TaS2F (Imma)

TaS2F was derived from TaO2F (Imma) by replacing O by S.

How was it computed?
The geometry is from r2SCAN (our DFT code, 500 eV cutoff) under symmetry constraints. Values from PBEsol (our DFT code), the machine-learned potential SevenNet-0 and mBEEF (VASP) follow a separate relaxation.

Computing times, on virtual CPUs of a shared AMD EPYC server
Method | k-points | One run
r2SCAN (our DFT code) | 10×10×10 | 2.2 min on 1 CPU
r2SCAN (VASP) | 10×10×10 | not given
PBEsol (our DFT code) | 10×10×10 | 93 s on 1 CPU
r2SCAN+rVV10 (VASP) | 10×10×10 | not given
mBEEF (VASP) | 10×10×10 | not given
HSE06 (our DFT code) | 10×10×10 | 48 s on 16 CPUs
SevenNet-0 | n/a | under 1 s on 1 CPU
One run is the wall time to compute the 8-atom cell from scratch, at fixed geometry with those k-points, plus any analysis of its bands, orbitals and charges, which differs between methods.

A machine-learned potential finds that this structure, once disturbed, distorts and gains at least 80 meV per atom. The formation energy's elemental references include the S8 molecule. mBEEF is a meta-GGA that was fitted to molecules, solids and adsorption together. The density of states is a broadened average over interpolated bands, and can be 20% or more from the value at the Fermi level itself.

Where are the atoms?
Orthorhombic, Imma (No. 74), with a = 6.294 Å, b = 9.505 Å, c = 6.190 Å
S 4a (0, 0, 0), 4c (1/4, 1/4, 1/4)
F 4d (1/4, 1/4, 3/4)
Ta 4e (0, 3/4, 0.015)

What is known of its stability?
At 0 K, PBEsol finds it unstable, with imaginary vibration at the zone centre (down to 80i cm⁻¹).

What does the calculation predict?
Formation energy (eV/atom): r2SCAN gives −1.470, PBEsol gives −1.308, SevenNet-0 gives −1.275, mBEEF gives −1.337
Volume per atom (Å³): r2SCAN gives 23.14, PBEsol gives 22.85, SevenNet-0 gives 23.71, mBEEF gives 22.97
Bulk modulus (GPa): PBEsol gives 96, SevenNet-0 gives 88
Density of states at E_F (states/eV per atom): r2SCAN gives 0.14, PBEsol gives 0.18, mBEEF gives 0.13
Shear modulus (GPa): PBEsol gives 46, SevenNet-0 gives 42
Debye temperature from elasticity (K): PBEsol gives 361, SevenNet-0 gives 349
Highest phonon at Γ (cm⁻¹): PBEsol gives 583, SevenNet-0 gives 575

It has no band gap in r2SCAN, and the states at the Fermi level are mainly S p and Ta d.